Relaxed structures: LaIrAl2

Films of LaIrAl2 with (001) faces were cut to different thicknesses. Each has the bulk's composition, and bare surfaces. Indices refer to the conventional cell of the ordered crystal (Cmcm). The in-plane lattice was held at the bulk's, and all atoms relaxed.

The (001) surface of LaIrAl2 (Cmcm), 3.7 Å film, relaxed in r2SCAN (VASP):
4
Lattice="5.8081 0.0661 0 -1.5882 3.9253 0 0 0 15.8204" pbc="T T F"
Al 0.867 2.635 6.626
Ir 2.045 0.827 7.91
La 3.716 3.788 7.91
Al 0.867 2.635 9.194

The (001) surface of LaIrAl2 (Cmcm), 3.7 Å film, relaxed in PBEsol (VASP):
4
Lattice="5.6319 0.0002 0 -1.5844 3.916 0 0 0 15.8204" pbc="T T F"
Al 0.798 2.601 6.61
Ir 2.015 0.815 7.91
La 3.546 3.713 7.91
Al 0.798 2.601 9.211

The (001) surface of LaIrAl2 (Cmcm), 7.3 Å film, relaxed in r2SCAN (VASP):
8
Lattice="5.8081 0.0661 0 -1.5882 3.9253 0 0 0 19.4725" pbc="T T F"
Al 0.959 2.672 6.697
Ir 2.158 0.873 7.871
La 3.692 3.778 7.904
Al 0.935 2.662 9.39
Al 3.285 1.329 10.082
La 0.528 0.214 11.569
Ir 2.062 3.118 11.602
Al 3.261 1.319 12.775

The (001) surface of LaIrAl2 (Cmcm), 7.3 Å film, relaxed in PBEsol (VASP):
8
Lattice="5.6319 0.0002 0 -1.5844 3.916 0 0 0 19.4725" pbc="T T F"
Al 0.788 2.597 6.679
Ir 2.065 0.836 7.888
La 3.484 3.688 7.884
Al 0.795 2.6 9.392
Al 3.253 1.316 10.08
La 0.564 0.228 11.588
Ir 1.982 3.08 11.584
Al 3.26 1.319 12.794

The (001) surface of LaIrAl2 (Cmcm), 11.0 Å film, relaxed in r2SCAN (VASP):
12
Lattice="5.8081 0.0661 0 -1.5882 3.9253 0 0 0 23.1246" pbc="T T F"
Al 0.952 2.669 6.678
Ir 2.138 0.865 7.852
La 3.663 3.766 7.92
Al 0.913 2.653 9.367
Al 3.25 1.315 10.145
La 0.512 0.207 11.562
Ir 2.032 3.106 11.562
Al 3.25 1.315 12.979
Al 0.913 2.653 13.758
La 3.663 3.766 15.205
Ir 2.138 0.865 15.273
Al 0.952 2.669 16.447

The (001) surface of LaIrAl2 (Cmcm), 11.0 Å film, relaxed in PBEsol (VASP):
12
Lattice="5.6319 0.0002 0 -1.5844 3.916 0 0 0 23.1246" pbc="T T F"
Al 0.821 2.611 6.659
Ir 2.083 0.843 7.86
La 3.487 3.689 7.913
Al 0.798 2.601 9.375
Al 3.229 1.306 10.14
La 0.549 0.222 11.562
Ir 1.964 3.073 11.562
Al 3.229 1.306 12.985
Al 0.798 2.601 13.749
La 3.487 3.689 15.211
Ir 2.083 0.843 15.265
Al 0.821 2.611 16.466
